Relaxed structures: SrPbTi2O6

A uniaxial stress strained SrPbTi2O6 along [001]. Positive strain is tensile. The atoms and the rest of the lattice relaxed, so that the only stress is the imposed one.

SrPbTi2O6 (I-42m), +1% uniaxial strain along [001], relaxed in PBE:
{"group": "I-42m", "cell": {"a": 5.563, "c": 7.999}, "sites": [["O", "4c", 0, 0.5, 0], ["O", "8i", 0.2291, 0.2291, 0.7492], ["Pb", "2a", 0, 0, 0], ["Sr", "2b", 0, 0, 0.5], ["Ti", "4d", 0, 0.5, 0.25]]}

SrPbTi2O6 (I-42m), +2% uniaxial strain along [001], relaxed in PBE:
{"group": "I-42m", "cell": {"a": 5.547, "c": 8.079}, "sites": [["O", "4c", 0, 0.5, 0], ["O", "8i", 0.2259, 0.2259, 0.749], ["Pb", "2a", 0, 0, 0], ["Sr", "2b", 0, 0, 0.5], ["Ti", "4d", 0, 0.5, 0.25]]}

SrPbTi2O6 (I-42m), +3% uniaxial strain along [001], relaxed in PBE:
{"group": "I-42m", "cell": {"a": 5.53, "c": 8.158}, "sites": [["O", "4c", 0, 0.5, 0], ["O", "8i", 0.2233, 0.2233, 0.7488], ["Pb", "2a", 0, 0, 0], ["Sr", "2b", 0, 0, 0.5], ["Ti", "4d", 0, 0.5, 0.25]]}

SrPbTi2O6 (I-42m), +3% uniaxial strain along [001], other dimensions held, relaxed in PBE:
{"group": "I-42m", "cell": {"a": 5.581, "c": 8.158}, "sites": [["O", "4c", 0, 0.5, 0], ["O", "8i", 0.2275, 0.2275, 0.7492], ["Pb", "2a", 0, 0, 0], ["Sr", "2b", 0, 0, 0.5], ["Ti", "4d", 0, 0.5, 0.25]]}
